Relaxed structures: VAl3O6

Biaxial strain was applied to VAl3O6 in the (0001) plane. Positive strain is tensile. The atoms and the rest of the lattice relaxed, so that the only stress is the imposed one.

VAl3O6 (R3), +1% biaxial strain in the (0001) plane, spin-polarized, relaxed in PBE (VASP):
{"group": "R3", "cell": {"a": 4.937, "c": 13.219}, "sites": [["Al", "3a", 0, 0, 0.3526], ["Al", "3a", 0, 0, 0.648], ["Al", "3a", 0, 0, 0.8523], ["O", "9b", 0.0236, 0.3529, 0.9186], ["O", "9b", 0.0452, 0.6855, 0.4153], ["V", "3a", 0, 0, 0.1455]]}

VAl3O6 (R3), +2% biaxial strain in the (0001) plane, spin-polarized, relaxed in PBE (VASP):
{"group": "R3", "cell": {"a": 4.986, "c": 13.138}, "sites": [["Al", "3a", 0, 0, 0.3534], ["Al", "3a", 0, 0, 0.6475], ["Al", "3a", 0, 0, 0.8527], ["O", "9b", 0.0242, 0.3535, 0.9184], ["O", "9b", 0.0459, 0.6856, 0.4154], ["V", "3a", 0, 0, 0.145]]}

VAl3O6 (R3), +2% biaxial strain in the (0001) plane, other dimensions held, spin-polarized, relaxed in PBE (VASP):
{"group": "R3", "cell": {"a": 4.986, "c": 13.302}, "sites": [["Al", "3a", 0, 0, 0.3531], ["Al", "3a", 0, 0, 0.648], ["Al", "3a", 0, 0, 0.8524], ["O", "9b", 0.0239, 0.3534, 0.9184], ["O", "9b", 0.0452, 0.685, 0.4152], ["V", "3a", 0, 0, 0.1458]]}
